Computed properties of Ti2ScN (R3m)

This crystal was derived from Ti2InN (R3m) by replacing In by Sc.

Method
r2SCAN: meta-GGA DFT (VASP), gave the structure
HSE06: hybrid DFT (VASP), at the r2SCAN geometry
PBEsol: plane-wave DFT (VASP), relaxed for itself
MACE-MPA-0: machine-learned potential, relaxed for itself

Computing times, on virtual CPUs of a shared Intel Xeon server
Method | k-points | One run
r2SCAN (VASP) | 13×13×13 | 4.2 min on 2 CPUs
PBEsol (VASP) | 13×13×13 | 2.4 min on 1 CPU
HSE06 (VASP) | 10×10×10 | 26 min on 16 CPUs
RPA@PBEsol (VASP) | n/a | 44 min on 16 CPUs
MACE-MPA-0 | n/a | under 1 s on 1 CPU
One run is the wall time to compute the 4-atom cell from scratch, at fixed geometry with those k-points, plus any analysis of its bands, orbitals and charges, which differs between methods. HSE06 (VASP) takes its exact exchange from every second k-point along each axis. The RPA's time for a cell covers about twenty starts of its program, on the primitive cell and several k-meshes, which count as one run.

The Fermi velocity is from interpolated bands, which at times puts it 10 to 20% too low. HSE06 tends to make a metal's bands too wide and its moments too large, so a GGA is often nearer to measurement. The density of states is a broadened average over interpolated bands, and can be 20% or more from the value at the Fermi level itself.

Properties
Property | Method and value
Formation energy (eV/atom) | r2SCAN gives −0.994, PBEsol gives −0.998, MACE-MPA-0 gives −0.944
Volume per atom (Å³) | r2SCAN gives 15.15, PBEsol gives 14.71, MACE-MPA-0 gives 14.89
Bulk modulus (GPa) | MACE-MPA-0 gives 131
Density of states at E_F (states/eV per atom) | r2SCAN gives 0.87, HSE06 gives 0.55, PBEsol gives 0.98
Mean Fermi velocity (10⁵ m/s) | r2SCAN gives 2.0, HSE06 gives 3.1, PBEsol gives 1.7

It has no band gap in r2SCAN, and the states at the Fermi level are mainly Ti d and Sc d. It has none in HSE06 either.

Stability
At 0 K, MACE-MPA-0 finds no imaginary vibration in a supercell of 64 atoms. The RPA's numerical error is about 5 meV per atom in a crystal with a clear gap and 15 in one without (40 in a magnetic metal), or at times three times that, so it doesn't resolve smaller differences. In RPA@PBEsol (VASP), at the r2SCAN geometry and so with some strain energy, this crystal's formation energy from the elements is −0.871 eV/atom.

Structure
The crystal is trigonal (R3m). Its primitive cell in fractional coordinates:
a, b, c = 3.071, 3.071, 7.631 Å; α, β, γ = 90°, 101.61°, 120°
N 0.7724 0.3862 0.1586
Ti 0.0036 0.0018 0.0054
Ti 0.5403 0.7701 0.3104
Sc 0.1043 0.5522 0.6565